Relaxed structures: InBiO2

In InBiO2, every In atom was replaced by Li, Na, K or Hg. Each began in the structure of InBiO2, and the atoms and the lattice relaxed within its symmetry.

NaBiO2 (P63/mmc), held on the lattice of InBiO2, relaxed in PBE (VASP):
{"group": "P6_3/mmc", "cell": {"a": 3.594, "c": 14.132}, "sites": [["Bi", "2a", 0, 0, 0], ["Na", "2c", "1/3", "2/3", 0.25], ["O", "4f", "1/3", "2/3", 0.0921]]}
